Relaxed structures from a DFT study of interstitial Ti in HfO2 (P21/c)

They can include metastable forms and reference structures, such as a clean host or a free molecule. Learned potentials proposed many of the starting structures, and made any amorphous part.

A periodic cell (Hf24O48Ti, charge +3, atomic moments summing to 0.9 μB), relaxed in r2SCAN:
73
Lattice="5.9776 -5.1817 -5.2301 5.9776 5.1817 -5.2301 3.3847 0 10.4407" pbc="T T T"
O 8.516 0.833 -7.035
Hf 10.267 -0.099 -6.716
Hf 7.375 2.346 -6.369
Hf 7.072 -2.802 -6.174
O 8.99 -1.749 -6.083
O 10.871 1.287 -5.304
O 6.335 3.985 -5.2
O 6.185 -1.272 -5.068
O 11.297 -1.248 -5.119
O 8.011 -3.453 -4.407
O 8.024 1.725 -4.412
Hf 9.78 -2.4 -4.112
Hf 9.764 2.784 -4.096
Hf 6.913 0.185 -3.687
Hf 11.991 0.207 -3.698
O 8.599 -0.881 -3.448
O 5.303 -3.887 -2.693
O 5.214 1.29 -2.739
O 10.402 1.309 -2.716
O 5.796 -1.375 -2.471
O 10.898 -1.362 -2.493
O 5.7 3.741 -2.51
Ti 3.594 2.389 -2.385
O 7.615 -4.353 -1.781
O 7.574 0.826 -1.806
O 2.51 0.923 -1.791
O 12.724 0.853 -1.822
Hf 14.446 -0.195 -1.61
Hf 4.289 -0.358 -1.466
Hf 9.34 -0.222 -1.521
Hf 6.498 -2.821 -1.051
Hf 6.506 2.366 -1.042
O 3.08 -1.771 -0.789
O 8.194 -1.745 -0.797
O 8.182 3.427 -0.804
O 4.797 1.293 -0.194
O 9.967 1.227 -0.113
O 5.377 -1.25 0.146
O 10.492 -1.284 0.122
O 7.206 -3.471 0.824
O 7.146 1.719 0.835
O 12.275 1.666 0.821
Hf 8.905 -2.388 1.1
Hf 8.912 2.77 1.092
Hf 11.102 0.173 1.525
Hf 0.931 0.215 1.562
Hf 6.012 0.191 1.562
O 2.613 -0.885 1.83
O 7.727 -0.873 1.822
O 7.739 4.307 1.774
O 12.809 -1.02 1.863
O 9.556 -3.876 2.533
O 4.431 1.322 2.5
O 9.571 1.297 2.488
O 4.931 -1.355 2.742
O 10.062 3.823 2.684
O 10.029 -1.382 2.754
O 6.726 0.851 3.485
Hf 3.377 -0.24 3.715
Hf 8.433 -0.237 3.691
Hf 5.568 -2.838 4.144
Hf 5.54 2.388 4.136
O 7.296 -1.759 4.445
O 7.303 3.455 4.354
O 4.06 1.235 5.142
O 9.168 1.24 5.056
O 9.035 -3.954 5.156
O 4.499 -1.287 5.336
Hf 8.253 2.819 5.997
O 6.365 1.765 6.187
Hf 7.969 -2.404 6.35
Hf 5.112 0.141 6.734
O 6.831 -0.901 7.084

A periodic cell (Hf24O48Ti, charge +3, atomic moments summing to 0.9 μB), relaxed in r2SCAN:
73
Lattice="5.9776 -5.1817 -5.2301 5.9776 5.1817 -5.2301 3.3847 0 10.4407" pbc="T T T"
O 8.45 0.878 -7.043
Hf 10.162 -0.224 -6.791
Hf 7.271 2.4 -6.354
O 8.966 -1.721 -6.079
O 10.866 1.21 -5.374
O 11.278 -1.326 -5.18
O 6.136 -1.248 -5.158
O 6.213 3.947 -5.147
O 7.988 -3.464 -4.478
O 7.999 1.728 -4.469
Hf 9.671 -2.372 -4.202
Hf 9.657 2.806 -4.195
Hf 11.896 0.082 -3.777
Hf 6.822 0.232 -3.744
O 8.551 -0.854 -3.47
O 5.28 -3.828 -2.769
O 5.269 1.351 -2.78
O 10.485 1.443 -2.762
O 10.869 -1.294 -2.563
O 5.75 -1.323 -2.493
O 5.772 3.863 -2.54
O 2.464 0.881 -1.876
O 7.597 0.885 -1.872
O 12.732 1.028 -1.944
O 7.579 -4.301 -1.824
Hf 4.151 -0.174 -1.636
Hf 9.267 -0.229 -1.584
Hf 14.43 -0.176 -1.582
Hf 6.414 2.382 -1.162
Hf 6.4 -2.802 -1.134
O 3.089 -1.717 -0.849
O 8.165 -1.733 -0.845
Hf 11.329 2.36 -0.836
O 8.141 3.453 -0.841
O 4.834 1.184 -0.18
O 9.856 1.188 -0.069
O 10.527 -1.239 0.032
O 5.491 -1.419 0.333
O 7.217 -3.475 0.81
O 7.127 1.75 0.751
O 12.267 1.712 0.817
Hf 9.102 -2.386 0.927
Hf 8.811 2.818 1.109
Hf 0.853 0.212 1.491
Hf 5.918 0.356 1.456
Hf 11.096 0.19 1.557
O 7.704 -0.928 1.769
O 12.814 -0.867 1.773
O 2.609 -0.846 1.787
O 7.661 4.319 1.781
Ti 6.542 -2.374 2.268
O 9.535 -3.812 2.424
O 4.402 1.376 2.442
O 9.508 1.349 2.496
O 10.012 -1.313 2.657
O 9.996 3.879 2.699
O 4.955 -1.276 2.768
O 6.762 0.91 3.322
Hf 3.283 -0.197 3.668
Hf 8.466 -0.161 3.679
Hf 10.647 -2.798 4.081
Hf 5.612 2.402 4.065
O 7.209 -1.768 4.205
O 7.278 3.521 4.365
O 4.016 1.263 5.041
O 9.063 -3.903 5.056
O 9.09 1.279 5.069
O 4.408 -1.258 5.365
O 6.293 1.746 5.958
Hf 8.038 -2.403 6.275
Hf 8.015 2.833 6.26
Hf 5.134 0.23 6.699
O 6.849 -0.856 6.909

A periodic cell (Hf24O48Ti, charge +1, atomic moments summing to 0.9 μB), relaxed in r2SCAN:
73
Lattice="5.9776 -5.1817 -5.2301 5.9776 5.1817 -5.2301 3.3847 0 10.4407" pbc="T T T"
O 8.484 0.861 -7.071
Hf 10.221 -0.193 -6.831
Hf 7.302 -2.793 -6.327
Hf 7.302 2.346 -6.336
O 9.035 -1.716 -6.123
O 10.786 1.235 -5.346
O 11.443 -1.206 -5.221
O 6.241 -1.277 -5.128
O 6.213 3.907 -5.141
O 8.037 1.673 -4.456
Hf 9.925 -2.387 -4.387
O 8.104 -3.448 -4.329
Hf 9.743 2.765 -4.162
Hf 6.865 0.185 -3.719
Hf 12.003 0.219 -3.738
O 8.545 -0.976 -3.384
O 5.293 -3.869 -2.757
O 5.293 1.314 -2.779
O 10.421 1.293 -2.749
O 5.797 3.823 -2.569
O 10.801 -1.442 -2.545
O 5.745 -1.339 -2.51
Ti 8.746 -2.779 -2.259
O 7.636 0.891 -1.875
O 7.558 -4.42 -1.763
O 12.73 0.844 -1.83
O 2.486 0.85 -1.777
Hf 14.461 -0.232 -1.559
Hf 4.211 -0.241 -1.541
Hf 9.354 -0.125 -1.537
Hf 6.476 2.367 -1.165
Hf 6.347 -2.8 -1.048
O 3.035 -1.748 -0.822
O 8.054 -1.579 -0.762
O 8.204 3.38 -0.837
O 4.929 1.235 -0.206
O 10.015 1.3 -0.119
O 5.314 -1.27 0.11
O 10.455 -1.228 0.087
O 7.157 -3.446 0.798
O 7.18 1.712 0.776
O 12.317 1.72 0.78
Hf 8.906 -2.359 1.08
Hf 8.894 2.789 1.073
Hf 0.893 0.178 1.499
Hf 6.022 0.189 1.492
Hf 11.132 0.218 1.493
O 12.846 -0.873 1.738
O 2.592 -0.92 1.796
O 7.725 -0.885 1.804
O 7.718 4.296 1.788
O 9.556 -3.861 2.433
O 4.416 1.229 2.398
O 9.544 1.314 2.469
O 4.941 -1.407 2.699
O 10.041 -1.355 2.707
O 10.038 3.83 2.703
O 6.737 0.843 3.386
Hf 3.381 -0.332 3.666
Hf 8.474 -0.222 3.675
Hf 5.619 -2.82 4.122
Hf 5.615 2.361 4.102
O 7.313 -1.73 4.407
O 7.302 3.444 4.381
O 3.825 1.41 4.861
O 9.16 -3.932 5.082
O 9.099 1.241 5.072
O 4.493 -1.19 5.325
O 6.24 1.716 5.998
Hf 8.05 -2.386 6.293
Hf 8.031 2.786 6.274
Hf 5.168 0.18 6.774
O 6.849 -0.884 7.017

A periodic cell (Hf24O48Ti, charge +1, atomic moments summing to 0.8 μB), relaxed in r2SCAN:
73
Lattice="5.9776 -5.1817 -5.2301 5.9776 5.1817 -5.2301 3.3847 0 10.4407" pbc="T T T"
O 8.451 0.888 -7.075
Hf 10.153 -0.191 -6.805
Hf 7.292 -2.787 -6.352
Hf 7.305 2.409 -6.35
O 9.026 -1.721 -6.084
O 10.826 1.23 -5.379
O 11.332 -1.252 -5.165
O 6.229 -1.222 -5.146
O 6.228 3.942 -5.149
O 8.035 -3.425 -4.451
O 8.046 1.754 -4.465
Hf 9.744 -2.342 -4.176
Hf 9.76 2.817 -4.181
Hf 6.866 0.257 -3.768
Hf 12.007 0.218 -3.747
O 8.612 -0.815 -3.48
O 5.288 -3.8 -2.774
O 5.307 1.377 -2.761
O 10.452 1.357 -2.789
O 10.968 -1.33 -2.568
O 5.757 3.903 -2.561
O 5.875 -1.256 -2.465
O 12.734 0.876 -1.85
O 7.671 1.004 -1.887
O 7.558 -4.369 -1.834
O 2.494 0.88 -1.819
Hf 4.202 -0.187 -1.566
Hf 9.439 -0.175 -1.636
Hf 14.449 -0.205 -1.567
Hf 6.398 -2.884 -1.135
Hf 6.392 2.505 -1.141
O 8.188 -1.803 -0.922
O 3.074 -1.715 -0.839
O 8.132 3.49 -0.817
Ti 7.171 -0.126 -0.298
O 10.037 1.294 -0.169
O 4.936 1.217 -0.12
O 5.417 -1.298 0.1
O 10.476 -1.245 0.07
O 7.213 1.668 0.735
O 7.19 -3.462 0.758
O 12.312 1.759 0.767
Hf 8.91 -2.39 1.05
Hf 8.91 2.82 1.046
Hf 0.899 0.229 1.475
Hf 11.113 0.245 1.468
O 7.661 -0.828 1.68
O 12.817 -0.838 1.749
Hf 5.832 0.239 1.728
O 2.624 -0.839 1.768
O 7.739 4.311 1.771
O 9.532 1.352 2.446
O 9.553 -3.829 2.468
O 4.314 1.421 2.549
O 4.867 -1.329 2.746
O 9.998 -1.31 2.668
O 10.053 3.866 2.691
O 6.729 0.905 3.455
Hf 3.307 -0.197 3.715
Hf 8.476 -0.17 3.651
Hf 5.601 -2.791 4.107
Hf 5.547 2.431 4.154
O 7.317 -1.7 4.348
O 7.291 3.482 4.39
O 9.118 -3.902 5.064
O 3.989 1.265 5.122
O 9.119 1.276 5.058
O 4.489 -1.237 5.324
O 6.301 1.761 6.029
Hf 8.045 -2.349 6.257
Hf 8.021 2.839 6.266
Hf 5.145 0.23 6.724
O 6.903 -0.833 6.985

A periodic cell (Hf24O48Ti), relaxed in r2SCAN:
73
Lattice="5.9776 -5.1817 -5.2301 5.9776 5.1817 -5.2301 3.3847 0 10.4407" pbc="T T T"
O 8.499 0.811 -7.003
Hf 10.248 -0.241 -6.738
Hf 7.334 -2.856 -6.3
Hf 7.308 2.315 -6.299
O 9.093 -1.783 -6.021
O 10.718 1.236 -5.269
O 6.257 -1.309 -5.102
O 11.474 -1.291 -5.119
O 6.211 3.878 -5.109
O 8.073 -3.492 -4.409
O 8.007 1.701 -4.389
Hf 9.771 2.748 -4.15
Hf 9.782 -2.427 -4.149
Hf 6.88 0.152 -3.696
Hf 11.828 0.17 -3.532
O 8.619 -0.9 -3.423
O 5.324 -3.918 -2.695
O 5.291 1.286 -2.727
O 10.31 1.329 -2.63
O 5.777 -1.401 -2.512
O 10.852 -1.403 -2.457
O 5.845 3.801 -2.496
O 7.734 -4.313 -1.846
O 7.566 0.746 -1.779
O 2.495 0.816 -1.799
O 12.714 0.791 -1.744
Hf 4.218 -0.272 -1.532
Hf 9.29 -0.283 -1.47
Hf 14.447 -0.275 -1.511
Hf 6.432 2.291 -1.104
Hf 6.396 -2.867 -1.036
O 8.234 3.316 -0.908
O 3.041 -1.774 -0.817
O 8.147 -1.799 -0.769
O 4.874 1.204 -0.115
O 9.998 1.171 -0.059
Ti 7.643 5.108 -0.012
O 5.365 -1.287 0.079
O 10.487 -1.322 0.133
O 7.215 1.682 0.786
O 12.322 1.665 0.835
O 7.141 -3.462 0.902
Hf 8.961 2.748 1.049
Hf 8.933 -2.405 1.116
Hf 0.915 0.167 1.524
Hf 6.067 0.167 1.491
Hf 11.148 0.16 1.548
O 2.648 -0.893 1.759
O 7.788 -0.874 1.796
O 12.871 -0.926 1.815
O 7.631 4.212 1.852
O 9.525 -3.909 2.51
O 4.509 1.29 2.475
O 9.584 1.29 2.525
O 5.047 -1.437 2.653
O 10.073 -1.394 2.741
O 10.034 3.81 2.707
O 6.75 0.791 3.436
Hf 3.524 -0.282 3.56
Hf 8.484 -0.266 3.711
Hf 5.585 -2.856 4.173
Hf 5.585 2.312 4.162
O 7.349 -1.806 4.41
O 7.291 3.384 4.42
O 9.154 -3.983 5.121
O 3.908 1.178 5.134
O 9.107 1.197 5.115
O 4.63 -1.347 5.297
O 6.281 1.674 6.037
Hf 8.053 -2.423 6.314
Hf 8.036 2.751 6.312
Hf 5.123 0.136 6.754
O 6.863 -0.92 7.02

A periodic cell (Hf24O48Ti), relaxed in r2SCAN:
73
Lattice="5.9776 -5.1817 -5.2301 5.9776 5.1817 -5.2301 3.3847 0 10.4407" pbc="T T T"
O 8.46 0.878 -7.046
Hf 10.156 -0.23 -6.761
Hf 7.278 -2.803 -6.344
Hf 7.27 2.372 -6.339
O 8.999 -1.74 -6.053
Ti 12.892 -0.196 -5.734
O 10.965 1.147 -5.347
O 11.305 -1.366 -5.068
O 6.207 -1.266 -5.131
O 6.207 3.925 -5.11
O 8.026 -3.467 -4.483
O 8.034 1.714 -4.448
Hf 9.734 -2.391 -4.155
Hf 9.725 2.831 -4.141
Hf 6.861 0.206 -3.727
Hf 11.819 0.224 -3.523
O 8.565 -0.88 -3.436
O 5.297 -3.818 -2.76
O 5.277 1.392 -2.754
O 10.276 1.398 -2.673
O 5.736 -1.293 -2.541
O 10.821 -1.336 -2.455
O 5.921 3.968 -2.347
O 7.701 -4.149 -1.931
O 7.545 0.778 -1.824
O 2.468 0.872 -1.842
O 12.703 0.906 -1.781
Hf 4.167 -0.222 -1.553
Hf 14.42 -0.193 -1.578
Hf 9.283 -0.208 -1.498
Hf 6.413 -2.717 -1.111
Hf 6.402 2.274 -1.085
O 8.207 3.331 -0.951
O 3.025 -1.736 -0.83
O 8.135 -1.695 -0.791
O 4.823 1.178 -0.123
O 9.959 1.248 -0.096
O 5.33 -1.29 0.092
O 10.469 -1.253 0.117
O 7.227 -3.542 0.729
O 7.178 1.685 0.777
O 12.273 1.727 0.8
Hf 8.868 2.813 1.044
Hf 8.885 -2.398 1.054
Hf 0.878 0.246 1.477
Hf 5.996 0.187 1.51
Hf 11.103 0.219 1.505
O 7.613 4.309 1.692
O 7.716 -0.897 1.791
O 12.879 -0.866 1.777
O 2.623 -0.836 1.764
O 9.517 -3.856 2.461
O 4.466 1.347 2.462
O 9.536 1.344 2.474
O 4.973 -1.344 2.685
O 10.034 -1.332 2.708
O 9.978 3.862 2.689
O 6.747 0.863 3.392
Hf 3.404 -0.189 3.659
Hf 8.452 -0.228 3.671
Hf 5.574 2.373 4.11
Hf 5.521 -2.764 4.16
O 7.271 -1.713 4.407
O 7.297 3.461 4.364
O 9.093 -3.936 5.063
O 4.065 1.285 5.08
O 9.104 1.253 5.075
O 4.503 -1.263 5.328
O 6.331 1.725 6.001
Hf 8.008 -2.366 6.286
Hf 8.012 2.799 6.26
Hf 5.118 0.223 6.711
O 6.818 -0.87 7.001

A periodic cell (Hf24O48Ti, charge -2), relaxed in r2SCAN:
73
Lattice="5.9776 -5.1817 -5.2301 5.9776 5.1817 -5.2301 3.3847 0 10.4407" pbc="T T T"
O 8.459 0.9 -7.005
Hf 10.198 -0.181 -6.719
Hf 7.325 2.423 -6.261
Hf 7.313 -2.863 -6.231
O 9.018 -1.691 -6.013
O 10.866 1.265 -5.305
O 6.218 -1.212 -5.17
O 11.396 -1.197 -5.113
O 6.091 3.869 -5.074
O 8.088 1.782 -4.44
O 7.907 -3.225 -4.228
Hf 9.784 -2.279 -4.153
Hf 6.944 0.253 -3.771
Hf 6.747 -4.984 -3.668
Hf 12.017 0.24 -3.686
O 8.691 -0.713 -3.453
O 5.395 1.343 -2.79
O 5.192 -3.807 -2.663
O 10.485 1.336 -2.691
O 5.962 -1.383 -2.622
O 10.93 -1.38 -2.488
O 5.71 3.825 -2.452
O 7.579 -4.398 -1.772
O 2.675 0.911 -1.757
O 7.634 0.865 -1.806
O 12.769 0.879 -1.795
Hf 4.432 -0.227 -1.685
Hf 9.345 -0.199 -1.531
Hf 14.486 -0.216 -1.497
Hf 6.476 -2.826 -1.123
Hf 6.436 2.364 -1.064
O 8.263 -1.784 -0.858
O 3.073 -1.599 -0.762
O 8.162 3.431 -0.774
O 4.831 1.311 -0.158
O 9.973 1.253 -0.104
O 5.645 -1.325 -0.015
O 10.501 -1.245 0.13
Ti 3.063 0.293 0.376
O 7.24 -3.497 0.804
O 7.145 1.715 0.814
O 12.276 1.736 0.819
Hf 8.926 -2.369 1.084
Hf 3.909 -2.289 1.053
Hf 8.871 2.787 1.099
Hf 5.904 0.144 1.473
Hf 11.114 0.23 1.542
O 7.721 -0.905 1.794
O 12.821 -0.847 1.817
O 7.75 4.297 1.848
O 2.468 -0.99 1.887
O 4.252 1.239 2.356
O 9.601 -3.881 2.52
O 9.534 1.34 2.491
O 10.034 -1.354 2.719
O 4.945 -1.346 2.769
O 10.091 3.857 2.75
O 6.687 0.871 3.387
Hf 3.326 -0.245 3.711
Hf 8.455 -0.218 3.662
Hf 5.589 2.37 4.149
Hf 5.586 -2.822 4.162
O 7.275 -1.697 4.412
O 7.253 3.463 4.432
O 8.97 -3.882 5.129
O 4.026 1.235 5.097
O 9.123 1.267 5.07
O 4.482 -1.262 5.377
O 6.308 1.706 6.041
Hf 8.086 -2.383 6.281
Hf 8.001 2.81 6.337
Hf 5.164 0.184 6.775
O 6.891 -0.88 6.998

A periodic cell (Hf48O96Ti, charge +4), relaxed in r2SCAN:
145
Lattice="-4.249 10.3634 -5.2171 -4.249 -10.3634 -5.2171 -6.8419 0 10.4537" pbc="T T T"
Hf -7.589 0.233 -8.922
O -8.666 -1.319 -7.723
O -6.853 -4.302 -7.021
O -6.853 0.884 -7.043
Hf -10.239 -0.212 -6.771
Hf -8.053 -2.808 -6.309
Hf -8.015 2.375 -6.303
O -6.303 3.469 -6.089
O -6.331 -1.708 -6.03
O -4.46 -9.071 -5.337
O -4.515 -3.894 -5.29
O -9.588 1.24 -5.349
O -4.491 1.257 -5.341
O -4.489 6.444 -5.35
O -9.147 -1.268 -5.103
O -7.327 -3.448 -4.407
O -7.29 1.731 -4.423
O -7.254 6.933 -4.429
Hf -5.55 2.793 -4.154
Hf -5.617 -7.57 -4.136
Hf -10.69 -2.394 -4.123
Hf -5.629 -2.353 -4.147
Hf -5.534 8.012 -4.136
Hf -8.35 5.397 -3.792
Hf -8.483 -4.968 -3.693
Hf -8.46 0.194 -3.699
Hf -3.376 0.235 -3.689
Hf -3.347 5.396 -3.693
Hf -3.664 -4.979 -3.539
O -6.678 4.337 -3.471
O -6.734 -6.016 -3.412
O -11.878 -0.896 -3.406
O -6.748 -0.859 -3.413
O -4.915 -9.019 -2.731
O -10.073 -3.86 -2.721
O -5.044 -3.802 -2.667
O -10.032 1.291 -2.722
O -4.927 1.335 -2.727
O -4.914 6.525 -2.727
O -9.38 3.722 -2.62
O -4.479 -6.51 -2.476
O -9.555 -1.362 -2.496
O -4.428 -1.33 -2.513
O -4.418 3.843 -2.502
O -7.787 -4.34 -1.764
O -2.665 -4.325 -1.819
O -7.713 0.816 -1.801
O -12.793 0.945 -1.804
O -2.613 0.882 -1.805
O -7.745 6.003 -1.827
Hf -6.091 -5.399 -1.467
Hf -11.109 -0.228 -1.534
Hf -5.991 -0.231 -1.519
Hf -5.984 4.956 -1.53
Hf -8.921 -2.809 -1.065
Hf -3.783 -2.759 -1.067
Hf -8.814 2.308 -1.069
Hf -3.791 2.381 -1.091
Hf -8.818 7.582 -1.114
O -7.198 -6.947 -0.819
O -12.293 -1.725 -0.805
O -7.186 -1.746 -0.788
O -2.05 -1.711 -0.819
O -7.143 3.432 -0.818
O -2.051 3.455 -0.805
O -7.166 8.611 -0.837
O -10.472 -3.945 -0.085
O -5.337 -3.928 -0.097
O -5.345 1.247 -0.113
O -10.464 1.255 -0.1
O -5.382 6.429 -0.117
O -9.978 -6.45 0.136
O -4.87 -6.44 0.072
O -9.982 -1.262 0.121
O -4.867 -1.265 0.11
O -9.926 3.887 0.052
O -4.856 3.923 0.118
O -8.138 -8.677 0.781
O -13.273 -3.454 0.812
O -8.129 1.686 0.809
O -3.051 1.724 0.812
O -13.23 1.771 0.805
O -8.251 6.893 0.768
O -8.155 -3.504 0.874
Hf -6.396 -7.666 0.997
Hf -11.567 -2.367 1.082
Hf -6.445 -2.387 1.07
Hf -11.456 2.683 1.094
Hf -6.402 2.782 1.088
Hf -9.372 -5 1.521
Hf -9.3 0.187 1.539
Hf -4.213 0.202 1.523
Hf -9.274 5.34 1.574
O -12.727 4.419 1.69
O -7.586 -6.119 1.794
O -7.62 -0.908 1.833
O -2.488 -0.87 1.791
O -12.717 -0.846 1.801
O -7.606 4.278 1.817
O -5.759 -3.895 2.483
O -10.854 -3.829 2.527
O -10.873 1.315 2.513
O -5.791 1.302 2.501
O -10.923 6.539 2.476
O -5.305 -1.369 2.721
O -10.432 -1.318 2.724
O -10.475 3.838 2.697
O -5.304 3.824 2.729
O -10.405 9.067 2.746
O -10.394 -6.502 2.752
Hf -6.54 -5.533 3.366
O -3.476 0.845 3.411
O -8.583 0.851 3.431
O -8.602 6.024 3.422
O -8.614 -4.387 3.593
Hf -12.001 -5.389 3.717
Hf -12.012 -0.199 3.703
Hf -6.878 -0.235 3.7
Hf -6.852 4.947 3.713
Hf -11.978 5.006 3.734
Hf -9.78 -7.978 4.14
Hf -9.86 -2.691 4.124
Hf -4.671 2.335 4.122
Hf -9.751 7.563 4.148
Hf -9.749 2.367 4.156
O -8.041 3.451 4.423
O -8.043 -6.691 4.486
O -8.074 -1.745 4.469
O -6.463 -4.093 5.136
O -6.22 1.223 5.124
O -10.847 -1.254 5.334
O -5.732 -1.302 5.345
O -10.84 3.938 5.325
O -10.833 9.131 5.339
O -10.829 -6.388 5.367
Ti -8.134 -4.921 5.354
O -9.028 1.726 6.039
O -9.063 -3.512 6.072
Hf -7.316 2.799 6.319
Hf -7.253 -2.23 6.389
Hf -5.06 0.24 6.762
O -8.455 4.326 7.042
O -8.492 -0.856 7.052
O -6.64 1.351 7.739
Hf -7.742 -0.182 8.95

A periodic cell (Hf48O96Ti, charge +2), relaxed in r2SCAN:
145
Lattice="-4.249 10.3634 -5.2171 -4.249 -10.3634 -5.2171 -6.8419 0 10.4537" pbc="T T T"
Hf -7.801 0.246 -8.76
O -8.715 -1.327 -7.696
O -6.864 -4.298 -7.024
O -6.89 0.856 -6.99
Hf -10.308 -0.215 -6.696
Hf -8.039 -2.805 -6.288
Hf -8.045 2.408 -6.272
O -6.312 -1.721 -6.049
O -6.314 3.465 -6.022
O -4.514 -9.08 -5.306
O -4.49 -3.918 -5.332
O -9.602 1.255 -5.308
O -4.496 1.257 -5.325
O -4.481 6.451 -5.328
O -9.121 -1.252 -5.115
O -7.296 -3.451 -4.407
O -7.281 1.747 -4.4
O -7.285 6.922 -4.391
Hf -10.675 -2.412 -4.155
Hf -5.612 -7.529 -4.122
Hf -5.566 -2.379 -4.134
Hf -5.561 2.824 -4.122
Hf -5.582 7.99 -4.129
Hf -8.476 -4.969 -3.69
Hf -3.358 -4.947 -3.675
Hf -8.411 0.219 -3.73
Hf -3.354 0.218 -3.681
Hf -8.463 5.402 -3.681
Hf -3.358 5.404 -3.693
O -6.754 -6.032 -3.406
O -11.829 -0.858 -3.43
O -6.71 -0.848 -3.435
O -6.745 4.322 -3.412
O -5.023 -8.964 -2.661
O -10.045 -3.87 -2.714
O -4.923 -3.835 -2.714
O -10.008 1.33 -2.723
O -4.92 1.344 -2.714
O -4.923 6.529 -2.719
O -4.432 -6.496 -2.489
O -9.442 -1.405 -2.547
O -4.422 -1.331 -2.484
O -9.553 3.835 -2.482
O -4.433 3.86 -2.488
O -7.723 -4.334 -1.795
O -2.607 -4.297 -1.792
O -7.746 0.841 -1.79
O -2.607 0.88 -1.794
O -7.732 6.041 -1.79
Hf -10.905 -0.25 -1.677
O -12.886 0.833 -1.718
Hf -5.999 -5.395 -1.511
Hf -6.001 -0.217 -1.517
Hf -6.014 4.961 -1.523
Hf -8.862 -2.838 -1.078
Hf -3.778 -2.794 -1.074
Hf -8.895 2.378 -1.07
Hf -3.801 2.378 -1.078
Hf -8.913 7.541 -1.08
O -7.182 -6.911 -0.792
O -12.273 -1.734 -0.829
O -7.161 -1.738 -0.805
O -2.026 -1.716 -0.792
O -7.195 3.44 -0.812
O -2.083 3.474 -0.799
O -7.192 8.618 -0.805
O -10.462 -3.94 -0.097
O -5.339 -3.923 -0.107
O -10.615 1.205 -0.075
O -5.371 1.253 -0.107
O -10.473 6.432 -0.097
O -5.358 6.435 -0.111
Ti -12.727 0.023 0.024
O -9.986 -6.444 0.131
O -4.867 -6.434 0.124
O -9.961 -1.281 0.103
O -4.86 -1.251 0.124
O -9.993 3.916 0.126
O -4.893 3.923 0.124
O -13.246 -3.452 0.819
O -8.145 -3.473 0.816
O -8.212 1.716 0.806
O -3.068 1.738 0.821
O -8.158 6.898 0.817
O -8.163 -8.642 0.852
O -13.301 1.763 0.877
Hf -6.435 -7.555 1.084
Hf -11.47 -2.504 1.11
Hf -6.426 -2.378 1.095
Hf -11.533 2.847 1.129
Hf -6.452 2.795 1.09
Hf -9.3 -4.984 1.538
Hf -4.228 0.218 1.534
Hf -9.328 5.399 1.534
Hf -9.332 0.192 1.553
O -7.609 -6.062 1.821
O -7.619 -0.879 1.812
O -12.687 -0.844 1.759
O -2.487 -0.841 1.806
O -12.729 4.333 1.825
O -7.624 4.297 1.81
O -10.882 -3.876 2.522
O -5.793 -3.858 2.504
O -10.92 1.332 2.522
O -5.809 1.332 2.501
O -10.9 6.518 2.513
O -10.435 -6.487 2.731
O -10.437 -1.358 2.733
O -5.309 -1.342 2.733
O -10.417 3.85 2.741
O -5.307 3.833 2.73
O -10.4 9.034 2.736
O -8.587 -4.322 3.435
O -8.606 0.855 3.429
O -8.585 6.045 3.426
O -3.516 0.851 3.45
Hf -12.017 -5.38 3.717
Hf -6.868 -5.402 3.709
Hf -11.969 -0.202 3.744
Hf -6.872 -0.217 3.701
Hf -6.87 4.949 3.691
Hf -11.991 4.969 3.719
Hf -9.848 -7.862 4.144
Hf -9.786 7.524 4.127
Hf -9.749 -2.809 4.163
Hf -9.765 2.373 4.152
Hf -4.662 2.379 4.151
O -8.069 -6.911 4.429
O -8.04 -1.724 4.43
O -8.044 3.45 4.419
O -6.223 1.248 5.122
O -10.858 -6.422 5.349
O -5.731 -1.256 5.345
O -10.845 -1.247 5.35
O -10.741 9.152 5.339
O -10.844 3.934 5.351
O -9.029 1.725 6.041
O -9.026 -3.446 6.052
Hf -7.306 -2.371 6.32
Hf -7.32 2.811 6.309
Hf -5.101 0.202 6.729
O -8.463 -0.853 7.043
O -8.482 4.323 7.036
O -6.629 1.359 7.736
Hf -7.736 -0.195 8.924
